Relaxed structures: WSi4C5

In WSi4C5, every Si atom was replaced by Ti, Ge, Hf or Ta. Each began in the structure of WSi4C5, and the atoms and the lattice relaxed within its symmetry.

WSi4C5 (R3m), relaxed in r2SCAN (VASP):
{"group": "R3m", "cell": {"a": 3.089, "c": 39.398}, "sites": [["C", "3a", 0, 0, 0.136], ["C", "3a", 0, 0, 0.4053], ["C", "3a", 0, 0, 0.5971], ["C", "3a", 0, 0, 0.8664], ["C", "3a", 0, 0, 0.9939], ["Si", "3a", 0, 0, 0.0874], ["Si", "3a", 0, 0, 0.5487], ["Si", "3a", 0, 0, 0.8181], ["Si", "3a", 0, 0, 0.9458], ["W", "3a", 0, 0, 0.3514]]}

WTi4C5 (R3m), unstable to distortion according to a learned potential, relaxed in PBEsol (VASP):
{"group": "R3m", "cell": {"a": 3.508, "c": 31.485}, "sites": [["C", "3a", 0, 0, 0.008], ["C", "3a", 0, 0, 0.1496], ["C", "3a", 0, 0, 0.4124], ["C", "3a", 0, 0, 0.613], ["C", "3a", 0, 0, 0.8755], ["Ti", "3a", 0, 0, 0.072], ["Ti", "3a", 0, 0, 0.5372], ["Ti", "3a", 0, 0, 0.8041], ["Ti", "3a", 0, 0, 0.9388], ["W", "3a", 0, 0, 0.3394]]}

WGe4C5 (R3m), relaxed in PBEsol (VASP):
{"group": "R3m", "cell": {"a": 3.202, "c": 40.779}, "sites": [["C", "3a", 0, 0, 0.0033], ["C", "3a", 0, 0, 0.1336], ["C", "3a", 0, 0, 0.4019], ["C", "3a", 0, 0, 0.5979], ["C", "3a", 0, 0, 0.865], ["Ge", "3a", 0, 0, 0.0524], ["Ge", "3a", 0, 0, 0.1823], ["Ge", "3a", 0, 0, 0.4507], ["Ge", "3a", 0, 0, 0.914], ["W", "3a", 0, 0, 0.6488]]}

WHf4C5 (R3m), relaxed in PBEsol (VASP):
{"group": "R3m", "cell": {"a": 3.58, "c": 39.886}, "sites": [["C", "3a", 0, 0, 0.131], ["C", "3a", 0, 0, 0.3972], ["C", "3a", 0, 0, 0.6028], ["C", "3a", 0, 0, 0.8694], ["C", "3a", 0, 0, 0.991], ["Hf", "3a", 0, 0, 0.0487], ["Hf", "3a", 0, 0, 0.1855], ["Hf", "3a", 0, 0, 0.4503], ["Hf", "3a", 0, 0, 0.9234], ["W", "3a", 0, 0, 0.6508]]}

WTa4C5 (R3m), relaxed in PBEsol (VASP):
{"group": "R3m", "cell": {"a": 3.612, "c": 34.235}, "sites": [["C", "3a", 0, 0, 0.0071], ["C", "3a", 0, 0, 0.137], ["C", "3a", 0, 0, 0.4043], ["C", "3a", 0, 0, 0.6077], ["C", "3a", 0, 0, 0.8751], ["Ta", "3a", 0, 0, 0.072], ["Ta", "3a", 0, 0, 0.5471], ["Ta", "3a", 0, 0, 0.8124], ["Ta", "3a", 0, 0, 0.9434], ["W", "3a", 0, 0, 0.344]]}

WGe4C5 (R3m), held on the lattice of WSi4C5, relaxed in r2SCAN (VASP):
{"group": "R3m", "cell": {"a": 3.089, "c": 39.398}, "sites": [["C", "3a", 0, 0, 0.0043], ["C", "3a", 0, 0, 0.1337], ["C", "3a", 0, 0, 0.4022], ["C", "3a", 0, 0, 0.597], ["C", "3a", 0, 0, 0.8648], ["Ge", "3a", 0, 0, 0.0528], ["Ge", "3a", 0, 0, 0.1821], ["Ge", "3a", 0, 0, 0.4508], ["Ge", "3a", 0, 0, 0.9136], ["W", "3a", 0, 0, 0.6486]]}

WGe4C5 (R3m), held on the lattice of WSi4C5, relaxed in PBEsol (VASP):
{"group": "R3m", "cell": {"a": 3.086, "c": 39.378}, "sites": [["C", "3a", 0, 0, 0.0043], ["C", "3a", 0, 0, 0.1337], ["C", "3a", 0, 0, 0.4022], ["C", "3a", 0, 0, 0.5972], ["C", "3a", 0, 0, 0.8649], ["Ge", "3a", 0, 0, 0.0527], ["Ge", "3a", 0, 0, 0.1821], ["Ge", "3a", 0, 0, 0.4508], ["Ge", "3a", 0, 0, 0.9136], ["W", "3a", 0, 0, 0.6485]]}
